Relaxed structures: Pt5In

Films of Pt5In were cut with (010) or (100) faces. Each has the bulk's composition, and bare surfaces. Indices refer to the conventional cell of the ordered crystal (C2/m). On the cubic axes of the simpler crystal in which In and Pt aren't told apart, (010) is of the type {110} and (100) is of the type {111}. The in-plane lattice was held at the bulk's, and all atoms relaxed.

The (010) surface of Pt5In (C2/m), 8.5 Å film, relaxed in r2SCAN:
12
Lattice="4.8537 -0.0021 0 -1.6189 4.6098 0 0 0 20.1248" pbc="T T F"
Pt 0 0 6.647
Pt 1.617 2.304 6.619
In 2.427 -0.001 7.862
Pt -0.809 2.305 7.881
Pt 0 0 9.404
Pt 1.617 2.304 9.374
Pt -0.809 2.305 10.721
Pt 2.427 -0.001 10.751
Pt 0 0 12.243
In 1.617 2.304 12.262
Pt 2.427 -0.001 13.506
Pt -0.809 2.305 13.478

The (010) surface of Pt5In (C2/m), 8.5 Å film, relaxed in PBEsol:
12
Lattice="4.8312 0 0 -1.6094 4.5838 0 0 0 20.1248" pbc="T T F"
Pt 1.611 2.292 6.645
Pt 0 0 6.672
In 2.416 0 7.871
Pt -0.805 2.292 7.905
Pt 0 0 9.412
Pt 1.611 2.292 9.383
Pt 2.416 0 10.742
Pt -0.805 2.292 10.712
Pt 0 0 12.22
In 1.611 2.292 12.254
Pt 2.416 0 13.48
Pt -0.805 2.292 13.452

The (100) surface of Pt5In (C2/m), 9.2 Å film, relaxed in r2SCAN:
24
Lattice="4.8537 0 0 0 8.536 0 0 0 19.8756" pbc="T T F"
In 3.197 0 6.292
Pt 3.185 2.9 6.469
Pt 0.786 4.268 6.523
Pt 3.185 5.636 6.469
Pt 0.758 1.484 6.568
Pt 0.758 7.052 6.568
Pt 1.601 0 8.766
Pt 3.999 1.4 8.771
Pt 1.611 2.826 8.835
In 4.038 4.268 8.783
Pt 1.611 5.71 8.835
Pt 3.999 7.136 8.771
Pt 2.432 1.442 11.041
Pt 2.432 7.094 11.041
In 0.004 0 11.092
Pt 0.044 2.868 11.104
Pt 2.441 4.268 11.11
Pt 0.044 5.668 11.104
Pt 3.284 2.784 13.307
Pt 3.284 5.752 13.307
Pt 3.256 0 13.353
Pt 0.857 1.368 13.406
Pt 0.857 7.168 13.406
In 0.846 4.268 13.583

The (100) surface of Pt5In (C2/m), 9.2 Å film, relaxed in PBEsol:
24
Lattice="4.8312 0 0 0 8.4825 0 0 0 19.8756" pbc="T T F"
In 3.198 0 6.295
Pt 3.19 2.88 6.496
Pt 0.8 4.241 6.547
Pt 3.19 5.603 6.496
Pt 0.774 1.476 6.588
Pt 0.774 7.006 6.588
Pt 1.603 0 8.771
Pt 3.988 1.392 8.777
Pt 1.608 2.805 8.838
In 4.024 4.241 8.797
Pt 1.608 5.677 8.838
Pt 3.988 7.09 8.777
Pt 2.415 1.436 11.038
Pt 2.415 7.047 11.038
In 4.831 0 11.079
Pt 0.036 2.849 11.099
Pt 2.421 4.241 11.104
Pt 0.036 5.633 11.099
Pt 3.224 0 13.328
Pt 3.25 2.765 13.288
Pt 3.25 5.718 13.288
Pt 0.834 1.361 13.379
Pt 0.834 7.121 13.379
In 0.826 4.241 13.58
